Relaxed structures: Nb2WCN2

Films of Nb2WCN2 with (11-20) faces were cut to different thicknesses. Each has the bulk's composition, and bare surfaces. Indices refer to the conventional cell of the ordered crystal (P-6m2). The in-plane lattice was held at the bulk's, and all atoms relaxed.

Nb2WCN2 (P-6m2), relaxed in r2SCAN:
{"group": "P-6m2", "cell": {"a": 2.944, "c": 8.654}, "sites": [["C", "1b", 0, 0, 0.5], ["N", "2g", 0, 0, 0.1528], ["Nb", "2h", "1/3", "2/3", 0.335], ["W", "1c", "1/3", "2/3", 0]]}

The (11-20) surface of Nb2WCN2 (P-6m2), 4.4 Å film, relaxed in r2SCAN:
18
Lattice="8.6547 0 0 0 5.0991 0 0 0 15.9292" pbc="T T F"
Nb 2.844 4.382 6.539
Nb 5.81 4.382 6.539
N 1.345 0.725 6.65
N 7.31 0.725 6.65
C 4.327 0.762 6.6
W 0 4.354 6.663
Nb 2.895 1.657 7.965
Nb 5.76 1.657 7.965
W 0 1.761 7.965
N 1.408 3.357 7.965
C 4.327 3.447 7.965
N 7.247 3.357 7.965
N 1.345 0.725 9.279
N 7.31 0.725 9.279
C 4.327 0.762 9.329
W 0 4.354 9.266
Nb 2.844 4.382 9.39
Nb 5.81 4.382 9.39

The (11-20) surface of Nb2WCN2 (P-6m2), 4.4 Å film, relaxed in PBEsol:
18
Lattice="8.5743 0 0 0 5.0736 0 0 0 15.9292" pbc="T T F"
Nb 2.823 4.348 6.548
Nb 5.751 4.348 6.548
C 4.287 0.756 6.621
N 1.337 0.726 6.658
N 7.237 0.726 6.658
W 0 4.33 6.668
W 0 1.748 7.965
Nb 2.859 1.656 7.965
Nb 5.715 1.656 7.965
N 1.399 3.348 7.965
N 7.175 3.348 7.965
C 4.287 3.439 7.965
N 1.337 0.726 9.271
N 7.237 0.726 9.271
C 4.287 0.756 9.308
W 0 4.33 9.261
Nb 2.823 4.348 9.381
Nb 5.751 4.348 9.381

The (11-20) surface of Nb2WCN2 (P-6m2), 5.9 Å film, relaxed in r2SCAN:
24
Lattice="8.6547 0 0 0 5.0991 0 0 0 17.3938" pbc="T T F"
Nb 2.842 4.361 6.536
Nb 5.813 4.361 6.536
C 4.327 0.719 6.595
N 1.361 0.731 6.671
N 7.294 0.731 6.671
W 0 4.38 6.716
W 0 1.735 7.932
Nb 2.894 1.695 7.929
Nb 5.761 1.695 7.929
C 4.327 3.412 7.907
N 1.372 3.387 7.959
N 7.282 3.387 7.959
N 1.372 0.837 9.435
N 7.282 0.837 9.435
C 4.327 0.863 9.487
Nb 2.894 4.244 9.465
Nb 5.761 4.244 9.465
W 0 4.284 9.461
W 0 1.831 10.677
N 1.361 3.281 10.723
N 7.294 3.281 10.723
C 4.327 3.268 10.799
Nb 2.842 1.812 10.857
Nb 5.813 1.812 10.857

The (11-20) surface of Nb2WCN2 (P-6m2), 5.9 Å film, relaxed in PBEsol:
24
Lattice="8.5743 0 0 0 5.0736 0 0 0 17.3938" pbc="T T F"
Nb 2.822 4.331 6.549
Nb 5.752 4.331 6.549
C 4.287 0.718 6.619
N 1.355 0.724 6.679
N 7.22 0.724 6.679
W 0 4.345 6.724
W 0 1.723 7.933
Nb 2.861 1.692 7.931
Nb 5.714 1.692 7.931
C 4.287 3.41 7.924
N 1.369 3.375 7.974
N 7.205 3.375 7.974
N 1.369 0.838 9.42
N 7.205 0.838 9.42
C 4.287 0.874 9.47
Nb 2.861 4.229 9.463
Nb 5.714 4.229 9.463
W 0 4.26 9.46
W 0 1.808 10.67
N 1.355 3.261 10.715
N 7.22 3.261 10.715
Nb 2.822 1.794 10.845
Nb 5.752 1.794 10.845
C 4.287 3.254 10.775

The (11-20) surface of Nb2WCN2 (P-6m2), 7.3 Å film, relaxed in r2SCAN:
30
Lattice="8.6547 0 0 0 5.0991 0 0 0 18.8584" pbc="T T F"
Nb 2.839 4.357 6.517
Nb 5.816 4.357 6.517
C 4.327 0.711 6.576
N 1.349 0.731 6.675
N 7.306 0.731 6.675
W 0 4.374 6.695
Nb 2.893 1.695 7.917
Nb 5.762 1.695 7.917
C 4.327 3.401 7.876
W 0 1.73 7.956
N 1.352 3.386 7.984
N 7.303 3.386 7.984
N 1.335 0.875 9.429
C 4.327 0.882 9.429
N 7.319 0.875 9.429
W 0 4.236 9.429
Nb 2.888 4.257 9.429
Nb 5.766 4.257 9.429
W 0 1.73 10.903
Nb 2.893 1.695 10.942
Nb 5.762 1.695 10.942
N 1.352 3.386 10.875
N 7.303 3.386 10.875
C 4.327 3.401 10.983
N 1.349 0.731 12.184
N 7.306 0.731 12.184
W 0 4.374 12.164
C 4.327 0.711 12.283
Nb 2.839 4.357 12.341
Nb 5.816 4.357 12.341

The (11-20) surface of Nb2WCN2 (P-6m2), 7.3 Å film, relaxed in PBEsol:
30
Lattice="8.5743 0 0 0 5.0736 0 0 0 18.8584" pbc="T T F"
Nb 2.817 4.325 6.535
Nb 5.757 4.325 6.535
C 4.287 0.708 6.608
N 1.344 0.724 6.687
N 7.231 0.724 6.687
W 0 4.341 6.705
Nb 2.858 1.688 7.922
Nb 5.716 1.688 7.922
C 4.287 3.396 7.897
W 0 1.72 7.962
N 1.352 3.371 7.996
N 7.222 3.371 7.996
N 1.337 0.875 9.429
C 4.287 0.884 9.429
N 7.237 0.875 9.429
W 0 4.22 9.429
Nb 2.857 4.244 9.429
Nb 5.717 4.244 9.429
W 0 1.72 10.897
Nb 2.858 1.688 10.936
Nb 5.716 1.688 10.936
N 1.352 3.371 10.863
N 7.222 3.371 10.863
C 4.287 3.396 10.961
N 1.344 0.724 12.171
N 7.231 0.724 12.171
W 0 4.341 12.153
C 4.287 0.708 12.251
Nb 2.817 4.325 12.324
Nb 5.757 4.325 12.324

The (11-20) surface of Nb2WCN2 (P-6m2), 8.8 Å film, relaxed in r2SCAN:
36
Lattice="8.6547 0 0 0 5.0991 0 0 0 20.323" pbc="T T F"
Nb 2.836 4.36 6.51
Nb 5.818 4.36 6.51
C 4.327 0.714 6.558
N 1.346 0.731 6.676
N 7.309 0.731 6.676
W 0 4.369 6.721
C 4.327 3.398 7.839
Nb 2.899 1.693 7.896
Nb 5.756 1.693 7.896
W 0 1.737 7.955
N 1.354 3.388 8.004
N 7.3 3.388 8.004
N 1.343 0.856 9.44
C 4.327 0.869 9.397
N 7.311 0.856 9.44
Nb 2.894 4.252 9.423
Nb 5.76 4.252 9.423
W 0 4.245 9.464
W 0 1.696 10.859
Nb 2.894 1.702 10.9
Nb 5.76 1.702 10.9
N 1.343 3.405 10.883
C 4.327 3.419 10.926
N 7.311 3.405 10.883
N 1.354 0.838 12.319
N 7.3 0.838 12.319
Nb 2.899 4.243 12.427
Nb 5.756 4.243 12.427
W 0 4.287 12.368
C 4.327 0.848 12.484
W 0 1.82 13.602
N 1.346 3.281 13.647
N 7.309 3.281 13.647
Nb 2.836 1.81 13.813
Nb 5.818 1.81 13.813
C 4.327 3.264 13.765

The (11-20) surface of Nb2WCN2 (P-6m2), 8.8 Å film, relaxed in PBEsol:
36
Lattice="8.5743 0 0 0 5.0736 0 0 0 20.323" pbc="T T F"
Nb 2.816 4.33 6.53
Nb 5.759 4.33 6.53
C 4.287 0.713 6.595
N 1.34 0.724 6.695
N 7.234 0.724 6.695
W 0 4.336 6.735
Nb 2.864 1.688 7.908
Nb 5.711 1.688 7.908
C 4.287 3.395 7.868
W 0 1.724 7.969
N 1.355 3.37 8.016
N 7.219 3.37 8.016
N 1.347 0.853 9.442
C 4.287 0.868 9.401
N 7.227 0.853 9.442
Nb 2.864 4.233 9.427
Nb 5.71 4.233 9.427
W 0 4.229 9.468
W 0 1.692 10.855
Nb 2.864 1.697 10.896
Nb 5.71 1.697 10.896
N 1.347 3.39 10.881
C 4.287 3.405 10.922
N 7.227 3.39 10.881
N 1.355 0.834 12.307
N 7.219 0.834 12.307
Nb 2.864 4.225 12.415
Nb 5.711 4.225 12.415
W 0 4.261 12.354
C 4.287 0.858 12.455
W 0 1.799 13.588
N 1.34 3.261 13.628
N 7.234 3.261 13.628
C 4.287 3.249 13.728
Nb 2.816 1.793 13.793
Nb 5.759 1.793 13.793
